Orthorhombic Cu2InGa3Te8 from first principles

Cu2InGa3Te8 was derived from MgGa2Te4 (P-42m) by replacing Mg by Cu, then replacing 25% of the Ga by In in an ordered pattern.

Structure relaxed by r2SCAN in the program VASP. Relaxed separately: PBEsol (VASP) and the machine-learned potential MACE-MPA-0.

Computing times, on virtual CPUs of a shared Intel Xeon server
Method | k-points | One run
r2SCAN (VASP) | 5×5×5 | not given
r2SCAN (GPAW) | 5×5×5 | 23 min on 8 CPUs
PBEsol (VASP) | 5×5×5 | not given
mBEEF (VASP) | 5×5×5 | not given
MACE-MPA-0 | n/a | under 1 s on 1 CPU
One run is the wall time to compute the 14-atom cell from scratch, at fixed geometry with those k-points, plus any analysis of its bands, orbitals and charges, which differs between methods.

The density of states is a broadened average over interpolated bands, and can be 20% or more from the value at the Fermi level itself.

data_Cu2InGa3Te8
_symmetry_space_group_name_H-M 'F222'
_symmetry_Int_Tables_number 22
_cell_length_a 11.686
_cell_length_b 11.691
_cell_length_c 12.472
_cell_angle_alpha 90
_cell_angle_beta 90
_cell_angle_gamma 90
loop_
_atom_site_label
_atom_site_fract_x
_atom_site_fract_y
_atom_site_fract_z
Cu1 0.25 0.0019 0.25
In1 0 0 0.5
Ga1 0 0 0
Ga2 0.25 0.25 0.5032
Te1 0.1234 0.1362 0.6409
Te2 0.1221 0.1299 0.1308

At 0 K, MACE-MPA-0 finds no imaginary vibration at the zone centre. Its r2SCAN energy of mixing from CuGa2Te4 and CuIn2Te4 in the P-42m structure is +6 meV/atom.

Property | r2SCAN | PBEsol | MACE-MPA-0
Formation energy (eV/atom) | −0.302 | −0.182 | −0.274
Volume per atom (Å³) | 30.43 | 29.17 | 31.27
Bulk modulus (GPa) | n/a | n/a | 26
Density of states within 0.4 eV of E_F (states/eV per atom) | 0.49 | 0.49 | n/a

It has no band gap in r2SCAN, and the states at the Fermi level are mainly Te p and Cu d.